Ni4Ru3Al (Pmmm)

Ni4Ru3Al was derived from Ti4Ru3Al (Pmmm) by replacing Ti by Ni.

Method
r2SCAN: meta-GGA DFT (VASP), gave the structure
MACE-MPA-0: machine-learned potential, relaxed for itself

Computing times, on virtual CPUs of a shared Intel Xeon server
Method | k-points | One run
r2SCAN (VASP) | 13×9×5 | not given
r2SCAN (GPAW) | 13×9×5 | 6.7 min on 8 CPUs
rMS-RPBEl (VASP) | 13×9×5 | not given
MACE-MPA-0 | n/a | under 1 s on 1 CPU
One run is the wall time to compute the 8-atom cell from scratch, at fixed geometry with those k-points, plus any analysis of its bands, orbitals and charges, which differs between methods.

The cell's proportions changed by 40% as it relaxed. The properties listed below are for a state with no moment on Ni. The density of states is a broadened average over interpolated bands, and can be 20% or more from the value at the Fermi level itself.

Structure
The crystal is orthorhombic, Pmmm (No. 47), with a = 3.639 Å, b = 3.640 Å, c = 7.257 Å. Its sites are Al 1h (1/2, 1/2, 1/2); Ni 1a (0, 0, 0), 1c (0, 0, 1/2), 2s (1/2, 0, 0.250); Ru 1f (1/2, 1/2, 0), 2r (0, 1/2, 0.248).

Stability
At 0 K, MACE-MPA-0 finds no imaginary vibration in a supercell of 32 atoms.

Properties
Property | r2SCAN | MACE-MPA-0
Formation energy (eV/atom) | −0.053 | −0.055
Volume per atom (Å³) | 12.01 | 12.39
Bulk modulus (GPa) | n/a | 205
Density of states at E_F (states/eV per atom) | 1.12 | n/a

It has no band gap in r2SCAN, and the states at the Fermi level are mainly Ni d and Ru d.